Relaxed structures: BaCaAu2

In BaCaAu2, one Ca atom in 8 was replaced by Sr or Zr. All runs used one cell of 32 atoms, in which the atoms and the lattice relaxed.

BaCaAu2 (P4/mmm), relaxed in r2SCAN+SOC:
{"group": "P4/mmm", "cell": {"a": 3.814, "c": 7.482}, "sites": [["Au", "2h", 0.5, 0.5, 0.2954], ["Ba", "1a", 0, 0, 0], ["Ca", "1b", 0, 0, 0.5]]}

Sr substituting for Ca in BaCaAu2 (P4/mmm), 1 in 8, relaxed in r2SCAN:
{"group": "I4/mmm", "cell": {"a": 10.846, "c": 15.047}, "sites": [["Au", "16n", 0, 0.2498, 0.103], ["Au", "16n", 0, 0.2567, 0.3943], ["Ba", "4d", 0, 0.5, 0.25], ["Ba", "4e", 0, 0, 0.2481], ["Ba", "8f", 0.25, 0.25, 0.25], ["Ca", "2a", 0, 0, 0], ["Ca", "4c", 0, 0.5, 0], ["Ca", "8h", 0.249, 0.249, 0], ["Sr", "2b", 0, 0, 0.5]]}

Sr substituting for Ca in BaCaAu2 (P4/mmm), 1 in 8, relaxed in PBEsol:
{"group": "I4/mmm", "cell": {"a": 10.68, "c": 14.84}, "sites": [["Au", "16n", 0, 0.2498, 0.1041], ["Au", "16n", 0, 0.2567, 0.3933], ["Ba", "4d", 0, 0.5, 0.25], ["Ba", "4e", 0, 0, 0.2486], ["Ba", "8f", 0.25, 0.25, 0.25], ["Ca", "2a", 0, 0, 0], ["Ca", "4c", 0, 0.5, 0], ["Ca", "8h", 0.2492, 0.2492, 0], ["Sr", "2b", 0, 0, 0.5]]}

Sr substituting for Ca in BaCaAu2 (P4/mmm), 1 in 8, relaxed in r2SCAN+SOC:
{"group": "I4/mmm", "cell": {"a": 10.825, "c": 15.005}, "sites": [["Au", "16n", 0, 0.2498, 0.102], ["Au", "16n", 0, 0.2569, 0.3951], ["Ba", "4d", 0, 0.5, 0.25], ["Ba", "4e", 0, 0, 0.2481], ["Ba", "8f", 0.25, 0.25, 0.25], ["Ca", "2a", 0, 0, 0], ["Ca", "4c", 0, 0.5, 0], ["Ca", "8h", 0.2492, 0.2492, 0], ["Sr", "2b", 0, 0, 0.5]]}

Zr substituting for Ca in BaCaAu2 (P4/mmm), 1 in 8, relaxed in r2SCAN:
{"group": "I4/mmm", "cell": {"a": 10.731, "c": 15.088}, "sites": [["Au", "16n", 0, 0.2303, 0.4], ["Au", "16n", 0, 0.2524, 0.1036], ["Ba", "4d", 0, 0.5, 0.25], ["Ba", "4e", 0, 0, 0.2456], ["Ba", "8f", 0.25, 0.25, 0.25], ["Ca", "2a", 0, 0, 0], ["Ca", "4c", 0, 0.5, 0], ["Ca", "8h", 0.2493, 0.2493, 0.5], ["Zr", "2b", 0, 0, 0.5]]}

Zr substituting for Ca in BaCaAu2 (P4/mmm), 1 in 8, relaxed in PBEsol:
{"group": "I4/mmm", "cell": {"a": 10.57, "c": 14.907}, "sites": [["Au", "16n", 0, 0.2302, 0.3992], ["Au", "16n", 0, 0.2524, 0.105], ["Ba", "4d", 0, 0.5, 0.25], ["Ba", "4e", 0, 0, 0.2448], ["Ba", "8f", 0.25, 0.25, 0.25], ["Ca", "2a", 0, 0, 0], ["Ca", "4c", 0, 0.5, 0], ["Ca", "8h", 0.2499, 0.2499, 0.5], ["Zr", "2b", 0, 0, 0.5]]}

Zr substituting for Ca in BaCaAu2 (P4/mmm), 1 in 8, relaxed in r2SCAN+SOC:
{"group": "I4/mmm", "cell": {"a": 10.704, "c": 15.044}, "sites": [["Au", "16n", 0, 0.2298, 0.4006], ["Au", "16n", 0, 0.2525, 0.1029], ["Ba", "4d", 0, 0.5, 0.25], ["Ba", "4e", 0, 0, 0.2454], ["Ba", "8f", 0.25, 0.25, 0.25], ["Ca", "2a", 0, 0, 0], ["Ca", "4c", 0, 0.5, 0], ["Ca", "8h", 0.2495, 0.2495, 0.5], ["Zr", "2b", 0, 0, 0.5]]}
